Relaxed structures: CoNi4

A uniaxial stress strained CoNi4 along [0001]. Positive strain is tensile. Indices refer to the conventional cell of the ordered crystal (R-3m). On the cubic axes of the simpler crystal in which Co and Ni aren't told apart, [0001] is of the type <111>. The atoms and the rest of the lattice relaxed, so that the only stress is the imposed one.

CoNi4 (R-3m), -1.2% uniaxial strain along [0001], spin-polarized, relaxed in PBEsol (VASP):
{"group": "R-3m", "cell": {"a": 2.453, "c": 29.664}, "sites": [["Co", "3a", 0, 0, 0], ["Ni", "6c", 0, 0, 0.2], ["Ni", "6c", 0, 0, 0.3996]]}

CoNi4 (R-3m), +1.2% uniaxial strain along [0001], spin-polarized, relaxed in PBEsol (VASP):
{"group": "R-3m", "cell": {"a": 2.44, "c": 30.385}, "sites": [["Co", "3a", 0, 0, 0], ["Ni", "6c", 0, 0, 0.2], ["Ni", "6c", 0, 0, 0.3995]]}

CoNi4 (R-3m), +2.4% uniaxial strain along [0001], spin-polarized, relaxed in PBEsol (VASP):
{"group": "R-3m", "cell": {"a": 2.434, "c": 30.745}, "sites": [["Co", "3a", 0, 0, 0], ["Ni", "6c", 0, 0, 0.2], ["Ni", "6c", 0, 0, 0.3995]]}

CoNi4 (R-3m), +2.4% uniaxial strain along [0001], other dimensions held, spin-polarized, relaxed in PBEsol (VASP):
{"group": "R-3m", "cell": {"a": 2.446, "c": 30.745}, "sites": [["Co", "3a", 0, 0, 0], ["Ni", "6c", 0, 0, 0.2], ["Ni", "6c", 0, 0, 0.3995]]}
